Relaxed structures: TaWSe2Te2

In TaWSe2Te2, one Te atom in 8 (next to 3 Ta) was replaced by S or As. All runs used one cell of 24 atoms, in which the atoms and the lattice relaxed.

S substituting for Te (next to 3 Ta) in TaWSe2Te2 (P3m1), 1 in 8, relaxed in r2SCAN+D3(BJ) (VASP):
{"group": "P3m1", "cell": {"a": 6.945, "c": 13.49}, "sites": [["S", "1a", 0, 0, 0.8522], ["Se", "1a", 0, 0, 0.6065], ["Se", "1c", "2/3", "1/3", 0.383], ["Se", "3d", 0.0041, 0.5021, 0.6193], ["Se", "3d", 0.1673, 0.3345, 0.3829], ["Ta", "1c", "2/3", "1/3", 0.7339], ["Ta", "3d", 0.1556, 0.3112, 0.7371], ["Te", "1c", "2/3", "1/3", 0.1289], ["Te", "3d", 0.0008, 0.5004, 0.8764], ["Te", "3d", 0.166, 0.3319, 0.129], ["W", "1a", 0, 0, 0.2661], ["W", "3d", 0.5, 0.0001, 0.265]]}

S substituting for Te (next to 3 Ta) in TaWSe2Te2 (P3m1), 1 in 8, relaxed in PBE+D3(BJ) (VASP):
{"group": "P3m1", "cell": {"a": 6.871, "c": 13.185}, "sites": [["S", "1a", 0, 0, 0.8561], ["Se", "1a", 0, 0, 0.6054], ["Se", "1c", "2/3", "1/3", 0.3865], ["Se", "3d", 0.0027, 0.5014, 0.6143], ["Se", "3d", 0.1674, 0.3348, 0.3866], ["Ta", "1c", "2/3", "1/3", 0.7358], ["Ta", "3d", 0.159, 0.318, 0.7383], ["Te", "1c", "2/3", "1/3", 0.1228], ["Te", "3d", 0.0007, 0.5004, 0.8835], ["Te", "3d", 0.1656, 0.3312, 0.1226], ["W", "1a", 0, 0, 0.2656], ["W", "3d", 0.0003, 0.5001, 0.2641]]}

As substituting for Te (next to 3 Ta) in TaWSe2Te2 (P3m1), 1 in 8, relaxed in r2SCAN+D3(BJ) (VASP):
{"group": "P3m1", "cell": {"a": 6.958, "c": 13.467}, "sites": [["As", "1a", 0, 0, 0.8658], ["Se", "1a", 0, 0, 0.6081], ["Se", "1c", "2/3", "1/3", 0.3821], ["Se", "3d", 0.0034, 0.5017, 0.618], ["Se", "3d", 0.1671, 0.3341, 0.3821], ["Ta", "1c", "2/3", "1/3", 0.7339], ["Ta", "3d", 0.1578, 0.3156, 0.7367], ["Te", "1c", "2/3", "1/3", 0.1283], ["Te", "3d", 0.1661, 0.3322, 0.128], ["Te", "3d", 0.5001, 0.0002, 0.8765], ["W", "1a", 0, 0, 0.265], ["W", "3d", 0.0002, 0.5001, 0.2643]]}

As substituting for Te (next to 3 Ta) in TaWSe2Te2 (P3m1), 1 in 8, relaxed in PBE+D3(BJ) (VASP):
{"group": "P3m1", "cell": {"a": 6.885, "c": 13.138}, "sites": [["As", "1a", 0, 0, 0.8742], ["Se", "1a", 0, 0, 0.6058], ["Se", "1c", "2/3", "1/3", 0.3854], ["Se", "3d", 0.0034, 0.5017, 0.6138], ["Se", "3d", 0.1671, 0.3342, 0.3856], ["Ta", "1c", "2/3", "1/3", 0.7358], ["Ta", "3d", 0.1593, 0.3185, 0.7379], ["Te", "1c", "2/3", "1/3", 0.1214], ["Te", "3d", 0.1658, 0.3316, 0.1208], ["Te", "3d", 0.5001, 0.0001, 0.8835], ["W", "1a", 0, 0, 0.2639], ["W", "3d", 0.0005, 0.5002, 0.2629]]}
